Relaxed structures: MoVSn2Se8

In MoVSn2Se8, every Sn atom was replaced by Ti or W. Each began in the structure of MoVSn2Se8, and the atoms and the lattice relaxed within its symmetry.

MoVTi2Se8 (P2/m), held on the lattice of MoVSn2Se8, spin-polarized, relaxed in rev-vdW-DF2 (VASP):
{"group": "P2/m", "cell": {"a": 6.837, "b": 3.558, "c": 11.491, "beta": 92.75}, "sites": [["Mo", "1e", 0.5, 0.5, 0], ["Se", "2m", 0.3391, 0, 0.1299], ["Se", "2m", 0.3431, 0, 0.6235], ["Se", "2n", 0.164, 0.5, 0.3749], ["Se", "2n", 0.1645, 0.5, 0.8731], ["Ti", "1a", 0, 0, 0], ["Ti", "1c", 0, 0, 0.5], ["V", "1h", 0.5, 0.5, 0.5]]}
